Computed properties of LaTiPb (P63/mmc)

This crystal was derived from LaCuPb (P63/mmc) by replacing Cu by Ti.

How was it computed?
We optimised the atoms and lattice with plane-wave PBEsol in Quantum ESPRESSO, keeping the symmetry. For comparison we relaxed it with the machine-learned potential MACE-MPA-0.

Computing times, on virtual CPUs of a shared server
Method | k-points | Work | Runs | Total CPU time
PBEsol (Quantum ESPRESSO) | 9×9×4 | 4 cells of 6 atoms, relaxed | 29 | 4.8 h
MACE-MPA-0 | n/a | 4 cells of 6 atoms, relaxed, some with phonons and elastic constants | 45 | under 20 s
This crystal was computed as one of a series. A total includes any relaxation, mostly from another method's geometry, and further runs for band edges, spin states, other properties or references, whose cells and meshes can differ.

The cell's proportions changed by 36% as it relaxed. The density of states is a broadened average over interpolated bands, and can be 20% or more from the value at the Fermi level itself.

What does the calculation predict?
Property | PBEsol | MACE-MPA-0
Formation energy (eV/atom) | −0.199 | −0.101
Volume per atom (Å³) | 24.41 | 25.82
Bulk modulus (GPa) | n/a | 52
Density of states at E_F (states/eV per atom) | 1.12 | n/a

It has no band gap in PBEsol.

What is known of its stability?
At 0 K, MACE-MPA-0 finds a vibration that is very soft or unstable.

Where are the atoms?
The crystal is hexagonal (P63/mmc). Its primitive cell in extended XYZ format, in Å:
6
Lattice="5.101 0 0 -2.5505 4.4176 0 0 0 6.5004" pbc="T T T"
Ti 2.55 1.473 4.875
Ti 0 2.945 1.625
La 0 0 0
La 0 0 3.25
Pb 2.55 1.473 1.625
Pb 0 2.945 4.875